Relaxed structures: Y2Si2O7

A uniaxial stress strained Y2Si2O7 along [100]. Positive strain is tensile. The atoms and the rest of the lattice relaxed, so that the only stress is the imposed one.

Y2Si2O7 (P21/m), -2% uniaxial strain along [100], relaxed in PBEsol (Quantum ESPRESSO):
{"group": "P2_1/m", "cell": {"a": 4.932, "b": 8.107, "c": 7.344, "beta": 108.75}, "sites": [["O", "2e", 0.085, 0.25, 0.8185], ["O", "2e", 0.4223, 0.75, 0.6882], ["O", "2e", 0.4859, 0.75, 0.3334], ["O", "4f", 0.1717, 0.0787, 0.4075], ["O", "4f", 0.2798, 0.584, 0.0303], ["Si", "2e", 0.2064, 0.75, 0.1274], ["Si", "2e", 0.3492, 0.25, 0.4278], ["Y", "4f", 0.2757, 0.0087, 0.7473]]}

Y2Si2O7 (P21/m), -1% uniaxial strain along [100], relaxed in PBEsol (Quantum ESPRESSO):
{"group": "P2_1/m", "cell": {"a": 4.983, "b": 8.07, "c": 7.339, "beta": 108.88}, "sites": [["O", "2e", 0.0798, 0.25, 0.8166], ["O", "2e", 0.425, 0.75, 0.6881], ["O", "2e", 0.4889, 0.75, 0.3339], ["O", "4f", 0.1698, 0.0786, 0.4068], ["O", "4f", 0.2811, 0.5835, 0.0312], ["Si", "2e", 0.2086, 0.75, 0.129], ["Si", "2e", 0.3472, 0.25, 0.4266], ["Y", "4f", 0.2741, 0.0088, 0.7473]]}

Y2Si2O7 (P21/m), +1% uniaxial strain along [100], relaxed in PBEsol (Quantum ESPRESSO):
{"group": "P2_1/m", "cell": {"a": 5.083, "b": 8.004, "c": 7.321, "beta": 109.14}, "sites": [["O", "2e", 0.0706, 0.25, 0.8134], ["O", "2e", 0.4314, 0.75, 0.6889], ["O", "2e", 0.4939, 0.75, 0.3352], ["O", "4f", 0.1658, 0.0785, 0.4054], ["O", "4f", 0.2835, 0.5825, 0.033], ["Si", "2e", 0.2126, 0.75, 0.1322], ["Si", "2e", 0.3431, 0.25, 0.424], ["Y", "4f", 0.2711, 0.009, 0.7473]]}

Y2Si2O7 (P21/m), +2% uniaxial strain along [100], relaxed in PBEsol (Quantum ESPRESSO):
{"group": "P2_1/m", "cell": {"a": 5.134, "b": 7.971, "c": 7.309, "beta": 109.24}, "sites": [["O", "2e", 0.0661, 0.25, 0.8117], ["O", "2e", 0.4343, 0.75, 0.6895], ["O", "2e", 0.4964, 0.75, 0.336], ["O", "4f", 0.1639, 0.0784, 0.4045], ["O", "4f", 0.2849, 0.582, 0.0341], ["Si", "2e", 0.2147, 0.75, 0.1339], ["Si", "2e", 0.341, 0.25, 0.4225], ["Y", "4f", 0.2698, 0.0091, 0.7474]]}

Y2Si2O7 (P21/m), +2% uniaxial strain along [100], other dimensions held, relaxed in PBEsol (Quantum ESPRESSO):
{"group": "P2_1/m", "cell": {"a": 5.134, "b": 8.037, "c": 7.345, "beta": 109.37}, "sites": [["O", "2e", 0.0654, 0.25, 0.8125], ["O", "2e", 0.434, 0.75, 0.6877], ["O", "2e", 0.4971, 0.75, 0.3348], ["O", "4f", 0.1638, 0.0796, 0.4057], ["O", "4f", 0.2855, 0.5832, 0.0333], ["Si", "2e", 0.2153, 0.75, 0.133], ["Si", "2e", 0.3416, 0.25, 0.424], ["Y", "4f", 0.2691, 0.0091, 0.7475]]}
